Relaxed structures: Cu2GaScO4

One point defect at a time was put into Cu2GaScO4: Cu-on-Sc antisite; Ga interstitial. The perfect cell has 32 atoms. Its lattice was held, and the atoms relaxed.

A neutral Cu-on-Sc antisite in Cu2GaScO4 (P-3m1), 32-atom cell, spin-polarized, relaxed in PBEsol (VASP):
{"group": "P-3m1", "cell": {"a": 6.185, "c": 11.39}, "sites": [["Cu", "1b", 0, 0, 0.5], ["Cu", "2d", "1/3", "2/3", 0.7528], ["Cu", "6i", 0.1623, 0.3246, 0.2478], ["Ga", "1a", 0, 0, 0], ["Ga", "3e", 0, 0.5, 0], ["O", "2d", "1/3", "2/3", 0.5931], ["O", "2d", "1/3", "2/3", 0.9149], ["O", "6i", 0.1641, 0.3282, 0.406], ["O", "6i", 0.1665, 0.3329, 0.0857], ["Sc", "3f", 0, 0.5, 0.5]]}

A neutral Ga interstitial in Cu2GaScO4 (P-3m1), 32-atom cell, relaxed in PBEsol (VASP):
33
Lattice="6.1845 0 0 -3.0923 5.356 0 0 0 11.3904" pbc="T T T"
Ga -1.513 2.664 0.112
Ga 1.584 2.656 0.059
Ga 0.028 5.334 0.112
Ga -3.045 5.329 0.235
O 0.06 1.811 1.085
O 3.105 1.778 1.054
O -1.476 4.423 1.07
O 1.554 4.399 1.085
Cu 0.117 1.838 2.896
Cu 3.047 1.811 2.86
Cu 1.559 4.336 2.896
Cu -1.478 4.424 2.873
O 0.094 1.742 4.694
O 3.068 1.799 4.657
O 1.631 4.403 4.694
O -1.563 4.473 4.655
Sc -1.496 2.657 5.583
Sc 0.043 5.323 5.583
Sc 1.565 2.667 5.789
Sc -3.046 5.329 5.813
O 4.637 0.893 6.606
O 1.635 0.859 6.821
O 3.166 3.51 6.821
O -0.008 3.575 6.777
Cu 3.3 1.665 7.899
Cu -0.003 3.572 8.616
Cu 1.334 0.707 8.701
Cu 3.147 3.847 8.701
Ga 5.09 0.632 8.835
O 0.031 3.553 10.471
O 1.555 0.847 10.566
O 3.136 3.586 10.566
O 4.701 0.856 10.699
